Relaxed structures: Bi2Sb2Se3Te3

In Bi2Sb2Se3Te3, every Bi atom was replaced by Ga, As or In. Each began in the structure of Bi2Sb2Se3Te3, and the atoms and the lattice relaxed within its symmetry.

Bi2Sb2Se3Te3 (P2/m), relaxed in r2SCAN+D3(BJ) (our DFT code):
{"group": "P2/m", "cell": {"a": 7.25, "b": 4.209, "c": 10.364, "beta": 102.49}, "sites": [["Bi", "2n", 0.1085, 0.5, 0.7969], ["Sb", "2m", 0.395, 0, 0.1857], ["Se", "1e", 0.5, 0.5, 0], ["Se", "2n", 0.2835, 0.5, 0.3324], ["Te", "1a", 0, 0, 0], ["Te", "2m", 0.2306, 0, 0.6216]]}

Bi2Sb2Se3Te3 (P2/m), relaxed in rVV10 (our DFT code):
{"group": "P2/m", "cell": {"a": 7.421, "b": 4.309, "c": 10.303, "beta": 102.88}, "sites": [["Bi", "2n", 0.1069, 0.5, 0.793], ["Sb", "2m", 0.3959, 0, 0.1913], ["Se", "1e", 0.5, 0.5, 0], ["Se", "2n", 0.2858, 0.5, 0.3422], ["Te", "1a", 0, 0, 0], ["Te", "2m", 0.2272, 0, 0.6139]]}

Bi2Sb2Se3Te3 (P2/m), relaxed in LDA (CP2K):
{"group": "P2/m", "cell": {"a": 7.208, "b": 4.191, "c": 9.957, "beta": 102.77}, "sites": [["Bi", "2n", 0.1069, 0.5, 0.7917], ["Sb", "2m", 0.3964, 0, 0.1899], ["Se", "1e", 0.5, 0.5, 0], ["Se", "2n", 0.2865, 0.5, 0.3449], ["Te", "1a", 0, 0, 0], ["Te", "2m", 0.2264, 0, 0.6085]]}

Ga2Sb2Se3Te3 (P2/m), relaxed in rVV10 (our DFT code):
{"group": "P2/m", "cell": {"a": 7.24, "b": 4.097, "c": 9.823, "beta": 100.99}, "sites": [["Ga", "2n", 0.0583, 0.5, 0.785], ["Sb", "2m", 0.4089, 0, 0.1903], ["Se", "1e", 0.5, 0.5, 0], ["Se", "2n", 0.2866, 0.5, 0.3545], ["Te", "1a", 0, 0, 0], ["Te", "2m", 0.1982, 0, 0.6391]]}

Ga2Sb2Se3Te3 (P2/m), relaxed in LDA (CP2K):
{"group": "P2/m", "cell": {"a": 7.003, "b": 3.98, "c": 9.522, "beta": 101.8}, "sites": [["Ga", "2n", 0.0721, 0.5, 0.7925], ["Sb", "2m", 0.4046, 0, 0.191], ["Se", "1e", 0.5, 0.5, 0], ["Se", "2n", 0.2792, 0.5, 0.3531], ["Te", "1a", 0, 0, 0], ["Te", "2m", 0.1968, 0, 0.6369]]}

As2Sb2Se3Te3 (P2/m), relaxed in rVV10 (our DFT code):
{"group": "P2/m", "cell": {"a": 7.169, "b": 4.147, "c": 10.09, "beta": 100.82}, "sites": [["As", "2n", 0.0939, 0.5, 0.7943], ["Sb", "2m", 0.3925, 0, 0.1847], ["Se", "1e", 0.5, 0.5, 0], ["Se", "2n", 0.2534, 0.5, 0.3418], ["Te", "1a", 0, 0, 0], ["Te", "2m", 0.2126, 0, 0.6308]]}

As2Sb2Se3Te3 (P2/m), relaxed in LDA (CP2K):
{"group": "P2/m", "cell": {"a": 6.957, "b": 4.027, "c": 9.768, "beta": 100.69}, "sites": [["As", "2n", 0.1028, 0.5, 0.8006], ["Sb", "2m", 0.3911, 0, 0.1865], ["Se", "1e", 0.5, 0.5, 0], ["Se", "2n", 0.2471, 0.5, 0.3423], ["Te", "1a", 0, 0, 0], ["Te", "2m", 0.2129, 0, 0.6288]]}

In2Sb2Se3Te3 (P2/m), relaxed in rVV10 (our DFT code):
{"group": "P2/m", "cell": {"a": 7.331, "b": 4.229, "c": 10.028, "beta": 103.6}, "sites": [["In", "2n", 0.096, 0.5, 0.7952], ["Sb", "2m", 0.4014, 0, 0.1941], ["Se", "1e", 0.5, 0.5, 0], ["Se", "2n", 0.2892, 0.5, 0.3463], ["Te", "1a", 0, 0, 0], ["Te", "2m", 0.2092, 0, 0.626]]}

In2Sb2Se3Te3 (P2/m), relaxed in LDA (CP2K):
{"group": "P2/m", "cell": {"a": 7.117, "b": 4.11, "c": 9.685, "beta": 103.5}, "sites": [["In", "2n", 0.0981, 0.5, 0.7963], ["Sb", "2m", 0.4005, 0, 0.1932], ["Se", "1e", 0.5, 0.5, 0], ["Se", "2n", 0.2865, 0.5, 0.348], ["Te", "1a", 0, 0, 0], ["Te", "2m", 0.2091, 0, 0.6233]]}

In2Sb2Se3Te3 (P2/m), held on the lattice of Bi2Sb2Se3Te3, relaxed in r2SCAN+D3(BJ) (our DFT code):
{"group": "P2/m", "cell": {"a": 7.248, "b": 4.207, "c": 10.38, "beta": 102.42}, "sites": [["In", "2n", 0.0994, 0.5, 0.8056], ["Sb", "2m", 0.3981, 0, 0.1818], ["Se", "1e", 0.5, 0.5, 0], ["Se", "2n", 0.2779, 0.5, 0.3222], ["Te", "1a", 0, 0, 0], ["Te", "2m", 0.2179, 0, 0.6494]]}

In2Sb2Se3Te3 (P2/m), held on the lattice of Bi2Sb2Se3Te3, relaxed in rVV10 (our DFT code):
{"group": "P2/m", "cell": {"a": 7.421, "b": 4.308, "c": 10.313, "beta": 102.86}, "sites": [["In", "2n", 0.0951, 0.5, 0.7977], ["Sb", "2m", 0.4003, 0, 0.1891], ["Se", "1e", 0.5, 0.5, 0], ["Se", "2n", 0.2844, 0.5, 0.3355], ["Te", "1a", 0, 0, 0], ["Te", "2m", 0.2132, 0, 0.6368]]}

In2Sb2Se3Te3 (P2/m), held on the lattice of Bi2Sb2Se3Te3, relaxed in LDA (CP2K):
{"group": "P2/m", "cell": {"a": 7.204, "b": 4.192, "c": 9.976, "beta": 102.76}, "sites": [["In", "2n", 0.0993, 0.5, 0.8008], ["Sb", "2m", 0.3987, 0, 0.1878], ["Se", "1e", 0.5, 0.5, 0], ["Se", "2n", 0.28, 0.5, 0.3351], ["Te", "1a", 0, 0, 0], ["Te", "2m", 0.2132, 0, 0.636]]}
